Relaxed structures: InAl5As5Sb

A uniaxial stress strained InAl5As5Sb along [010]. Positive strain is tensile. Indices refer to the conventional cell of the ordered crystal (Cm). The atoms and the rest of the lattice relaxed, so that the only stress is the imposed one.

InAl5As5Sb (Cm), relaxed in HSE06 (VASP):
{"group": "Cm", "cell": {"a": 13.669, "b": 4.117, "c": 11.662, "beta": 115.27}, "sites": [["Al", "2a", 0.0002, 0, 0.4908], ["Al", "2a", 0.0024, 0, 0.998], ["Al", "2a", 0.1681, 0.5, 0.3351], ["Al", "2a", 0.172, 0.5, 0.8409], ["Al", "2a", 0.3223, 0, 0.6693], ["As", "2a", 0.0105, 0.5, 0.1226], ["As", "2a", 0.162, 0, 0.9513], ["As", "2a", 0.1652, 0, 0.4553], ["As", "2a", 0.3322, 0.5, 0.796], ["As", "2a", 0.3324, 0.5, 0.2993], ["In", "2a", 0.3355, 0, 0.1653], ["Sb", "2a", 0.4974, 0, 0.6261]]}

InAl5As5Sb (Cm), -0.8% uniaxial strain along [010], relaxed in HSE06 (VASP):
{"group": "Cm", "cell": {"a": 13.68, "b": 4.084, "c": 11.706, "beta": 115.35}, "sites": [["Al", "2a", 0.0001, 0, 0.4904], ["Al", "2a", 0.0024, 0, 0.9979], ["Al", "2a", 0.1682, 0.5, 0.335], ["Al", "2a", 0.1719, 0.5, 0.8405], ["Al", "2a", 0.3223, 0, 0.669], ["As", "2a", 0.0105, 0.5, 0.123], ["As", "2a", 0.1619, 0, 0.9516], ["As", "2a", 0.1652, 0, 0.4556], ["As", "2a", 0.3322, 0.5, 0.7962], ["As", "2a", 0.3324, 0.5, 0.2996], ["In", "2a", 0.3355, 0, 0.1649], ["Sb", "2a", 0.4974, 0, 0.6264]]}

InAl5As5Sb (Cm), -0.8% uniaxial strain along [010], relaxed in PBEsol (VASP):
{"group": "Cm", "cell": {"a": 13.681, "b": 4.09, "c": 11.695, "beta": 115.32}, "sites": [["Al", "2a", 0.0002, 0, 0.4903], ["Al", "2a", 0.0023, 0, 0.9981], ["Al", "2a", 0.1681, 0.5, 0.3349], ["Al", "2a", 0.1722, 0.5, 0.8409], ["Al", "2a", 0.3221, 0, 0.6691], ["As", "2a", 0.0104, 0.5, 0.123], ["As", "2a", 0.1619, 0, 0.9517], ["As", "2a", 0.1654, 0, 0.4555], ["As", "2a", 0.3323, 0.5, 0.2991], ["As", "2a", 0.3324, 0.5, 0.7963], ["In", "2a", 0.3354, 0, 0.1647], ["Sb", "2a", 0.4973, 0, 0.6265]]}

InAl5As5Sb (Cm), -0.8% uniaxial strain along [010], relaxed in r2SCAN (VASP):
{"group": "Cm", "cell": {"a": 13.688, "b": 4.09, "c": 11.704, "beta": 115.33}, "sites": [["Al", "2a", 0.0001, 0, 0.4902], ["Al", "2a", 0.0024, 0, 0.9979], ["Al", "2a", 0.1682, 0.5, 0.335], ["Al", "2a", 0.1721, 0.5, 0.8408], ["Al", "2a", 0.3222, 0, 0.6691], ["As", "2a", 0.0108, 0.5, 0.1229], ["As", "2a", 0.1617, 0, 0.9513], ["As", "2a", 0.1652, 0, 0.4555], ["As", "2a", 0.3322, 0.5, 0.7964], ["As", "2a", 0.3323, 0.5, 0.2997], ["In", "2a", 0.3355, 0, 0.1648], ["Sb", "2a", 0.4974, 0, 0.6264]]}

InAl5As5Sb (Cm), +0.8% uniaxial strain along [010], relaxed in HSE06 (VASP):
{"group": "Cm", "cell": {"a": 13.658, "b": 4.15, "c": 11.619, "beta": 115.19}, "sites": [["Al", "2a", 0.0002, 0, 0.4912], ["Al", "2a", 0.0024, 0, 0.9982], ["Al", "2a", 0.168, 0.5, 0.3352], ["Al", "2a", 0.172, 0.5, 0.8413], ["Al", "2a", 0.3222, 0, 0.6695], ["As", "2a", 0.0104, 0.5, 0.1222], ["As", "2a", 0.162, 0, 0.951], ["As", "2a", 0.1651, 0, 0.4549], ["As", "2a", 0.3321, 0.5, 0.7957], ["As", "2a", 0.3325, 0.5, 0.2991], ["In", "2a", 0.3355, 0, 0.1658], ["Sb", "2a", 0.4974, 0, 0.6259]]}

InAl5As5Sb (Cm), +0.8% uniaxial strain along [010], relaxed in PBEsol (VASP):
{"group": "Cm", "cell": {"a": 13.657, "b": 4.156, "c": 11.602, "beta": 115.16}, "sites": [["Al", "2a", 0.0003, 0, 0.4911], ["Al", "2a", 0.0023, 0, 0.9984], ["Al", "2a", 0.168, 0.5, 0.3352], ["Al", "2a", 0.1723, 0.5, 0.8417], ["Al", "2a", 0.322, 0, 0.6696], ["As", "2a", 0.0103, 0.5, 0.1222], ["As", "2a", 0.162, 0, 0.9511], ["As", "2a", 0.1654, 0, 0.4547], ["As", "2a", 0.3323, 0.5, 0.7957], ["As", "2a", 0.3324, 0.5, 0.2986], ["In", "2a", 0.3355, 0, 0.1657], ["Sb", "2a", 0.4973, 0, 0.626]]}

InAl5As5Sb (Cm), +0.8% uniaxial strain along [010], relaxed in r2SCAN (VASP):
{"group": "Cm", "cell": {"a": 13.667, "b": 4.156, "c": 11.616, "beta": 115.17}, "sites": [["Al", "2a", 0.0002, 0, 0.491], ["Al", "2a", 0.0024, 0, 0.9982], ["Al", "2a", 0.1681, 0.5, 0.3352], ["Al", "2a", 0.1722, 0.5, 0.8416], ["Al", "2a", 0.3221, 0, 0.6696], ["As", "2a", 0.0107, 0.5, 0.1221], ["As", "2a", 0.1618, 0, 0.9508], ["As", "2a", 0.1651, 0, 0.4548], ["As", "2a", 0.3321, 0.5, 0.7958], ["As", "2a", 0.3324, 0.5, 0.2993], ["In", "2a", 0.3355, 0, 0.1657], ["Sb", "2a", 0.4974, 0, 0.6259]]}

InAl5As5Sb (Cm), +1.6% uniaxial strain along [010], relaxed in HSE06 (VASP):
{"group": "Cm", "cell": {"a": 13.646, "b": 4.183, "c": 11.574, "beta": 115.11}, "sites": [["Al", "2a", 0.0002, 0, 0.4916], ["Al", "2a", 0.0025, 0, 0.9984], ["Al", "2a", 0.168, 0.5, 0.3354], ["Al", "2a", 0.172, 0.5, 0.8416], ["Al", "2a", 0.3222, 0, 0.6697], ["As", "2a", 0.0104, 0.5, 0.1219], ["As", "2a", 0.1621, 0, 0.9507], ["As", "2a", 0.1651, 0, 0.4546], ["As", "2a", 0.3321, 0.5, 0.7954], ["As", "2a", 0.3325, 0.5, 0.2988], ["In", "2a", 0.3355, 0, 0.1662], ["Sb", "2a", 0.4974, 0, 0.6256]]}

InAl5As5Sb (Cm), +1.6% uniaxial strain along [010], relaxed in PBEsol (VASP):
{"group": "Cm", "cell": {"a": 13.645, "b": 4.189, "c": 11.554, "beta": 115.07}, "sites": [["Al", "2a", 0.0004, 0, 0.4915], ["Al", "2a", 0.0023, 0, 0.9986], ["Al", "2a", 0.1679, 0.5, 0.3354], ["Al", "2a", 0.1723, 0.5, 0.8421], ["Al", "2a", 0.3219, 0, 0.6698], ["As", "2a", 0.0102, 0.5, 0.1218], ["As", "2a", 0.162, 0, 0.9507], ["As", "2a", 0.1653, 0, 0.4544], ["As", "2a", 0.3323, 0.5, 0.7954], ["As", "2a", 0.3324, 0.5, 0.2984], ["In", "2a", 0.3355, 0, 0.1661], ["Sb", "2a", 0.4974, 0, 0.6257]]}

InAl5As5Sb (Cm), +1.6% uniaxial strain along [010], relaxed in r2SCAN (VASP):
{"group": "Cm", "cell": {"a": 13.656, "b": 4.188, "c": 11.57, "beta": 115.09}, "sites": [["Al", "2a", 0.0002, 0, 0.4914], ["Al", "2a", 0.0025, 0, 0.9984], ["Al", "2a", 0.168, 0.5, 0.3353], ["Al", "2a", 0.1722, 0.5, 0.842], ["Al", "2a", 0.322, 0, 0.6698], ["As", "2a", 0.0106, 0.5, 0.1218], ["As", "2a", 0.1618, 0, 0.9505], ["As", "2a", 0.1651, 0, 0.4545], ["As", "2a", 0.3321, 0.5, 0.7956], ["As", "2a", 0.3325, 0.5, 0.299], ["In", "2a", 0.3355, 0, 0.1662], ["Sb", "2a", 0.4974, 0, 0.6256]]}

InAl5As5Sb (Cm), +1.6% uniaxial strain along [010], other dimensions held, relaxed in HSE06 (VASP):
{"group": "Cm", "cell": {"a": 13.669, "b": 4.183, "c": 11.662, "beta": 115.27}, "sites": [["Al", "2a", 0.0002, 0, 0.4916], ["Al", "2a", 0.0025, 0, 0.9984], ["Al", "2a", 0.168, 0.5, 0.3354], ["Al", "2a", 0.172, 0.5, 0.8415], ["Al", "2a", 0.3223, 0, 0.6696], ["As", "2a", 0.0103, 0.5, 0.122], ["As", "2a", 0.1621, 0, 0.9508], ["As", "2a", 0.1651, 0, 0.4547], ["As", "2a", 0.3321, 0.5, 0.7954], ["As", "2a", 0.3325, 0.5, 0.2988], ["In", "2a", 0.3355, 0, 0.1663], ["Sb", "2a", 0.4975, 0, 0.6255]]}

InAl5As5Sb (Cm), +1.6% uniaxial strain along [010], other dimensions held, relaxed in PBEsol (VASP):
{"group": "Cm", "cell": {"a": 13.669, "b": 4.189, "c": 11.649, "beta": 115.24}, "sites": [["Al", "2a", 0.0003, 0, 0.4914], ["Al", "2a", 0.0024, 0, 0.9987], ["Al", "2a", 0.1679, 0.5, 0.3354], ["Al", "2a", 0.1722, 0.5, 0.8419], ["Al", "2a", 0.3221, 0, 0.6698], ["As", "2a", 0.0102, 0.5, 0.1219], ["As", "2a", 0.1621, 0, 0.9508], ["As", "2a", 0.1653, 0, 0.4545], ["As", "2a", 0.3323, 0.5, 0.7955], ["As", "2a", 0.3324, 0.5, 0.2983], ["In", "2a", 0.3354, 0, 0.1661], ["Sb", "2a", 0.4974, 0, 0.6256]]}

InAl5As5Sb (Cm), +1.6% uniaxial strain along [010], other dimensions held, relaxed in r2SCAN (VASP):
{"group": "Cm", "cell": {"a": 13.677, "b": 4.188, "c": 11.66, "beta": 115.25}, "sites": [["Al", "2a", 0.0002, 0, 0.4913], ["Al", "2a", 0.0025, 0, 0.9985], ["Al", "2a", 0.168, 0.5, 0.3353], ["Al", "2a", 0.1721, 0.5, 0.8418], ["Al", "2a", 0.3221, 0, 0.6697], ["As", "2a", 0.0106, 0.5, 0.1219], ["As", "2a", 0.1619, 0, 0.9505], ["As", "2a", 0.1651, 0, 0.4546], ["As", "2a", 0.3321, 0.5, 0.7956], ["As", "2a", 0.3324, 0.5, 0.299], ["In", "2a", 0.3355, 0, 0.1662], ["Sb", "2a", 0.4975, 0, 0.6255]]}
